Relaxed structures: W4Se5Te3

Shear strain was applied to W4Se5Te3 between [100] and [010]. The strain is the decrease of the right angle between them, in hundredths of a radian. Indices refer to the conventional cell of the ordered crystal (Cm). On the hexagonal axes of the simpler crystal in which Se and Te aren't told apart, [010] is of the type <11-20> and [100] is of the type <10-12>. Only the atoms relaxed in the strained cells.

W4Se5Te3 (Cm), relaxed in PBE+D3(BJ) (VASP):
{"group": "Cm", "cell": {"a": 27.036, "b": 3.36, "c": 5.814, "beta": 102.39}, "sites": [["Se", "2a", 0.06, 0.5, 0.2275], ["Se", "2a", 0.3126, 0.5, 0.1459], ["Se", "2a", 0.3128, 0, 0.6458], ["Se", "2a", 0.4382, 0, 0.7724], ["Se", "2a", 0.4384, 0.5, 0.2701], ["Te", "2a", 0.0522, 0, 0.7187], ["Te", "2a", 0.1936, 0, 0.8594], ["Te", "2a", 0.1955, 0.5, 0.3634], ["W", "2a", 0.1228, 0, 0.451], ["W", "2a", 0.1229, 0.5, 0.962], ["W", "2a", 0.3753, 0, 0.0422], ["W", "2a", 0.3756, 0.5, 0.5416]]}

W4Se5Te3 (Cm), +3.6% shear strain between [100] and [010], relaxed in PBE+D3(BJ) (VASP):
12
Lattice="-0.0605 -3.3597 0 -1.248 -0.0225 5.6788 -13.4879 1.4366 -0.0003" pbc="T T T"
W -3.406 -1.752 0.232
Te -5.414 -0.045 0.815
Se -12.126 -0.16 1.276
Te -1.768 -0.098 1.613
Se -8.896 -0.206 1.995
W -10.753 -1.863 2.587
W -4.01 -0.088 3.134
Te -6.113 -1.739 3.631
Se -12.788 -1.843 4.129
Se -2.623 -1.793 4.403
Se -9.544 -1.895 4.833
W -11.338 -0.191 5.422

W4Se5Te3 (Cm), +5.4% shear strain between [100] and [010], relaxed in PBE+D3(BJ) (VASP):
12
Lattice="-0.0907 -3.3597 0 -1.248 -0.0337 5.6788 -13.4728 1.3149 -0.0003" pbc="T T T"
W -3.428 -1.79 0.251
Te -5.418 -0.069 0.835
Se -12.119 -0.238 1.256
Te -1.776 -0.151 1.633
Se -8.891 -0.308 1.975
W -10.763 -1.953 2.567
W -4.016 -0.133 3.154
Te -6.133 -1.769 3.651
Se -12.796 -1.923 4.11
Se -2.645 -1.852 4.423
Se -9.554 -2.001 4.813
W -11.332 -0.284 5.403
